Relaxed structures: MgB2

A uniaxial stress strained MgB2 along [11-20]. Positive strain is tensile. The atoms and the rest of the lattice relaxed, so that the only stress is the imposed one.

MgB2 (P6/mmm), -3% uniaxial strain along [11-20], relaxed in r2SCAN (our DFT code):
{"group": "Cmmm", "cell": {"a": 2.974, "b": 5.345, "c": 3.527}, "sites": [["B", "4j", 0, 0.3366, 0.5], ["Mg", "2a", 0, 0, 0]]}

MgB2 (P6/mmm), -3% uniaxial strain along [11-20], relaxed in PBEsol (our DFT code):
{"group": "Cmmm", "cell": {"a": 2.969, "b": 5.338, "c": 3.518}, "sites": [["B", "4j", 0, 0.3364, 0.5], ["Mg", "2a", 0, 0, 0]]}

MgB2 (P6/mmm), -3% uniaxial strain along [11-20], relaxed in LDA (VASP):
{"group": "Cmmm", "cell": {"a": 2.946, "b": 5.298, "c": 3.48}, "sites": [["B", "4j", 0, 0.3365, 0.5], ["Mg", "2a", 0, 0, 0]]}

MgB2 (P6/mmm), -3% uniaxial strain along [11-20], relaxed in mBEEF (VASP):
{"group": "Cmmm", "cell": {"a": 2.97, "b": 5.333, "c": 3.511}, "sites": [["B", "4j", 0, 0.3368, 0.5], ["Mg", "2a", 0, 0, 0]]}

MgB2 (P6/mmm), -3% uniaxial strain along [11-20], relaxed in HSE06 (our DFT code):
{"group": "Cmmm", "cell": {"a": 2.973, "b": 5.34, "c": 3.522}, "sites": [["B", "4j", 0, 0.337, 0.5], ["Mg", "2a", 0, 0, 0]]}

MgB2 (P6/mmm), -1.5% uniaxial strain along [11-20], relaxed in r2SCAN (our DFT code):
{"group": "Cmmm", "cell": {"a": 3.02, "b": 5.324, "c": 3.522}, "sites": [["B", "4j", 0, 0.3347, 0.5], ["Mg", "2a", 0, 0, 0]]}

MgB2 (P6/mmm), -1.5% uniaxial strain along [11-20], relaxed in LDA (VASP):
{"group": "Cmmm", "cell": {"a": 2.992, "b": 5.275, "c": 3.474}, "sites": [["B", "4j", 0, 0.3347, 0.5], ["Mg", "2a", 0, 0, 0]]}

MgB2 (P6/mmm), -1.5% uniaxial strain along [11-20], relaxed in mBEEF (VASP):
{"group": "Cmmm", "cell": {"a": 3.016, "b": 5.313, "c": 3.499}, "sites": [["B", "4j", 0, 0.3346, 0.5], ["Mg", "2a", 0, 0, 0]]}

MgB2 (P6/mmm), +1.5% uniaxial strain along [11-20], relaxed in r2SCAN (our DFT code):
{"group": "Cmmm", "cell": {"a": 3.112, "b": 5.303, "c": 3.514}, "sites": [["B", "4j", 0, 0.333, 0.5], ["Mg", "2a", 0, 0, 0]]}

MgB2 (P6/mmm), +1.5% uniaxial strain along [11-20], relaxed in PBEsol (our DFT code):
{"group": "Cmmm", "cell": {"a": 3.107, "b": 5.293, "c": 3.501}, "sites": [["B", "4j", 0, 0.3328, 0.5], ["Mg", "2a", 0, 0, 0]]}

MgB2 (P6/mmm), +1.5% uniaxial strain along [11-20], relaxed in LDA (VASP):
{"group": "Cmmm", "cell": {"a": 3.083, "b": 5.253, "c": 3.459}, "sites": [["B", "4j", 0, 0.3328, 0.5], ["Mg", "2a", 0, 0, 0]]}

MgB2 (P6/mmm), +1.5% uniaxial strain along [11-20], relaxed in mBEEF (VASP):
{"group": "Cmmm", "cell": {"a": 3.108, "b": 5.298, "c": 3.476}, "sites": [["B", "4j", 0, 0.3327, 0.5], ["Mg", "2a", 0, 0, 0]]}

MgB2 (P6/mmm), +1.5% uniaxial strain along [11-20], relaxed in HSE06 (our DFT code):
{"group": "Cmmm", "cell": {"a": 3.111, "b": 5.292, "c": 3.516}, "sites": [["B", "4j", 0, 0.3307, 0.5], ["Mg", "2a", 0, 0, 0]]}

MgB2 (P6/mmm), +3% uniaxial strain along [11-20], relaxed in r2SCAN (our DFT code):
{"group": "Cmmm", "cell": {"a": 3.158, "b": 5.3, "c": 3.506}, "sites": [["B", "4j", 0, 0.3332, 0.5], ["Mg", "2a", 0, 0, 0]]}

MgB2 (P6/mmm), +3% uniaxial strain along [11-20], relaxed in PBEsol (our DFT code):
{"group": "Cmmm", "cell": {"a": 3.152, "b": 5.288, "c": 3.491}, "sites": [["B", "4j", 0, 0.3328, 0.5], ["Mg", "2a", 0, 0, 0]]}

MgB2 (P6/mmm), +3% uniaxial strain along [11-20], relaxed in LDA (VASP):
{"group": "Cmmm", "cell": {"a": 3.128, "b": 5.249, "c": 3.449}, "sites": [["B", "4j", 0, 0.3328, 0.5], ["Mg", "2a", 0, 0, 0]]}

MgB2 (P6/mmm), +3% uniaxial strain along [11-20], relaxed in mBEEF (VASP):
{"group": "Cmmm", "cell": {"a": 3.154, "b": 5.294, "c": 3.468}, "sites": [["B", "4j", 0, 0.3326, 0.5], ["Mg", "2a", 0, 0, 0]]}

MgB2 (P6/mmm), +3% uniaxial strain along [11-20], relaxed in HSE06 (our DFT code):
{"group": "Cmmm", "cell": {"a": 3.156, "b": 5.291, "c": 3.497}, "sites": [["B", "4j", 0, 0.3316, 0.5], ["Mg", "2a", 0, 0, 0]]}

MgB2 (P6/mmm), +3% uniaxial strain along [11-20], other dimensions held, relaxed in r2SCAN (our DFT code):
{"group": "Cmmm", "cell": {"a": 3.158, "b": 5.311, "c": 3.518}, "sites": [["B", "4j", 0, 0.3332, 0.5], ["Mg", "2a", 0, 0, 0]]}

MgB2 (P6/mmm), +3% uniaxial strain along [11-20], other dimensions held, relaxed in PBEsol (our DFT code):
{"group": "Cmmm", "cell": {"a": 3.152, "b": 5.301, "c": 3.507}, "sites": [["B", "4j", 0, 0.3329, 0.5], ["Mg", "2a", 0, 0, 0]]}

MgB2 (P6/mmm), +3% uniaxial strain along [11-20], other dimensions held, relaxed in LDA (VASP):
{"group": "Cmmm", "cell": {"a": 3.128, "b": 5.26, "c": 3.468}, "sites": [["B", "4j", 0, 0.3328, 0.5], ["Mg", "2a", 0, 0, 0]]}

MgB2 (P6/mmm), +3% uniaxial strain along [11-20], other dimensions held, relaxed in mBEEF (VASP):
{"group": "Cmmm", "cell": {"a": 3.154, "b": 5.304, "c": 3.486}, "sites": [["B", "4j", 0, 0.3326, 0.5], ["Mg", "2a", 0, 0, 0]]}

MgB2 (P6/mmm), +3% uniaxial strain along [11-20], other dimensions held, relaxed in HSE06 (our DFT code):
{"group": "Cmmm", "cell": {"a": 3.156, "b": 5.308, "c": 3.515}, "sites": [["B", "4j", 0, 0.331, 0.5], ["Mg", "2a", 0, 0, 0]]}
